Monoclinic HfZr5Ga3N3 from first principles

This crystal was built from Hf2GaN (R3m) by replacing 83.3% of the Hf by Zr in an ordered pattern.

How was it computed?
Structure relaxed by r2SCAN in our DFT code. Relaxed separately: the hybrid HSE06 (our DFT code) and PBEsol (our DFT code).

Computing times, on virtual CPUs of a shared AMD EPYC server
Method | k-points | One run
r2SCAN (our DFT code) | 6×6×4 | 2.1 min on 1 CPU
PBEsol (our DFT code) | 6×6×4 | 98 s on 1 CPU
HSE06 (our DFT code) | 6×6×4 | 2.1 min on 6 CPUs
One run is the wall time to compute the 12-atom cell from scratch, at fixed geometry with those k-points, plus any analysis of its bands, orbitals and charges, which differs between methods.

HSE06 tends to make a metal's bands too wide and its moments too large, so a GGA is often nearer to measurement. The density of states is a broadened average over interpolated bands, and can be 20% or more from the value at the Fermi level itself.

Where are the atoms?
The crystal is monoclinic (Cm). Its primitive cell in extended XYZ format, in Å:
12
Lattice="-4.8601 2.8059 -0.0002 4.8602 2.806 0.0005 -1.6206 -0.9357 -7.0509" pbc="T T T"
N -1.642 0.922 -5.79
N 0.017 3.737 -5.79
N 1.625 0.952 -5.79
Ga -1.669 0.907 -2.238
Ga 0.048 3.712 -2.245
Ga 1.619 0.992 -2.245
Zr -4.852 2.803 -0.013
Zr -0.007 1.867 -7.03
Zr -1.618 2.815 -0.012
Zr -1.624 2.806 -4.489
Zr -4.862 2.803 -4.489
Hf 1.621 2.807 -4.532

What does the calculation predict?
Property | r2SCAN | HSE06 | PBEsol
Formation energy (eV/atom) | −1.239 | −1.218 | −1.247
Volume per atom (Å³) | 16.03 | 15.94 | 15.68
Bulk modulus (GPa) | n/a | n/a | 156
Density of states within 0.4 eV of E_F (states/eV per atom) | 0.36 | 0.31 | 0.38
Shear modulus (GPa) | n/a | n/a | 100

It has no band gap in r2SCAN, and the states at the Fermi level are mainly Zr d. It has none in HSE06 either. GAM in the program VASP disagrees on the formation energy, giving −0.830 eV/atom.

What is known of its stability?
At 0 K, r2SCAN finds no imaginary vibration at the zone centre.